Orthorhombic Y2Cu2Cd from first principles

This crystal was modelled from La2Cu2Zn (Immm) by replacing Zn by Cd, then replacing La by Y.

The geometry is from PBEsol (VASP, 500 eV cutoff) under symmetry constraints. Single-point runs followed with r2SCAN (VASP). Values from the machine-learned potential PET-OMat-S follow a separate relaxation.

Computing times, on virtual CPUs of a shared Intel Xeon server
Method | k-points | One run
PBEsol (VASP) | 10×10×10 | 69 s on 6 CPUs
r2SCAN (VASP) | 10×10×10 | 6.9 min on 6 CPUs
PET-OMat-S | n/a | under 1 s on 1 CPU
One run is the wall time to compute the 5-atom cell from scratch, at fixed geometry with those k-points, plus any analysis of its bands, orbitals and charges, which differs between methods.

The density of states is a broadened average over interpolated bands, and can be 20% or more from the value at the Fermi level itself.

Orthorhombic, Immm (No. 71), with a = 4.346 Å, b = 5.768 Å, c = 8.091 Å
Cu 4g (0, 0.292, 0)
Cd 2b (1/2, 0, 0)
Y 4i (0, 0, 0.293)

Formation energy (eV/atom): PBEsol gives −0.280, PET-OMat-S gives −0.294
Volume per atom (Å³): PBEsol gives 20.28, PET-OMat-S gives 21.14
Bulk modulus (GPa): PET-OMat-S gives 70
Density of states at E_F (states/eV per atom): PBEsol gives 0.78, r2SCAN gives 0.68

It has no band gap in PBEsol.

At 0 K, PET-OMat-S finds no imaginary vibration in a supercell of 40 atoms.